Computed properties of NpH3 (P-3m1)

The starting structure is Materials Project mp-1080055.

PBEsol: plane-wave DFT, gave the structure
r2SCAN: meta-GGA DFT, relaxed for itself

Computing times, on virtual CPUs of a shared AMD EPYC server
Method | k-points | One run
PBEsol | 10×10×3 | 83 s on 1 CPU
r2SCAN | 10×10×3 | 96 s on 1 CPU
HSE12 | 10×10×3 | 7.7 min on 16 CPUs
HSE06 | 10×10×3 | 6.2 min on 16 CPUs
One run is the wall time to compute the 16-atom cell from scratch, at fixed geometry with those k-points, plus any analysis of its bands, orbitals and charges, which differs between methods.

Several 5f metals to which DFT gives moments, such as δ-Pu and UAl2, really have no magnetic order. Spin-orbit coupling is strong in a 5f shell, and a method leaves it out unless its name or settings say otherwise. Spin-orbit coupling splits 5f bands by about 1 eV, so the gaps, masses and densities of states of a method without it are rough. PBEsol: Without a Hubbard U, the 5f levels lie too near the Fermi level, and PBEsol's volumes for magnetic 5f compounds are typically 4 to 5% below the measured ones. r2SCAN: A partly filled 5f shell can settle in one of several states, which need not be the lowest, nor the same in every cell. The density of states is a broadened average over interpolated bands, and can be 20% or more from the value at the Fermi level itself. Bulk NpH3 was computed with one antiparallel order, which can lower its symmetry. At its relaxed geometry under PBEsol, the parallel order ends about 45 meV per magnetic atom higher, and no other order was tried.

data_NpH3
_symmetry_space_group_name_H-M 'P-3m1'
_symmetry_Int_Tables_number 164
_cell_length_a 3.612
_cell_length_b 3.612
_cell_length_c 6.497
_cell_angle_alpha 90
_cell_angle_beta 90
_cell_angle_gamma 120
loop_
_atom_site_label
_atom_site_fract_x
_atom_site_fract_y
_atom_site_fract_z
H1 0 0 0.3034
H2 0.6667 0.3333 0.4053
H3 0.6667 0.3333 0.095
Np1 0.3333 0.6667 0.2452

Formation energy (eV/atom): PBEsol gives −0.164, r2SCAN gives −0.524
Volume per atom (Å³): PBEsol gives 9.18, r2SCAN gives 9.90
Density of states within 0.4 eV of E_F (states/eV per atom): PBEsol gives 1.08, r2SCAN gives 0.45

It has no band gap in PBEsol, and the states at the Fermi level are mainly Np f.

At 0 K, PBEsol finds no imaginary vibration at the zone centre. The machine-learned potential MACE-MPA-0 relaxes the crystal into a higher symmetry, or very nearly so.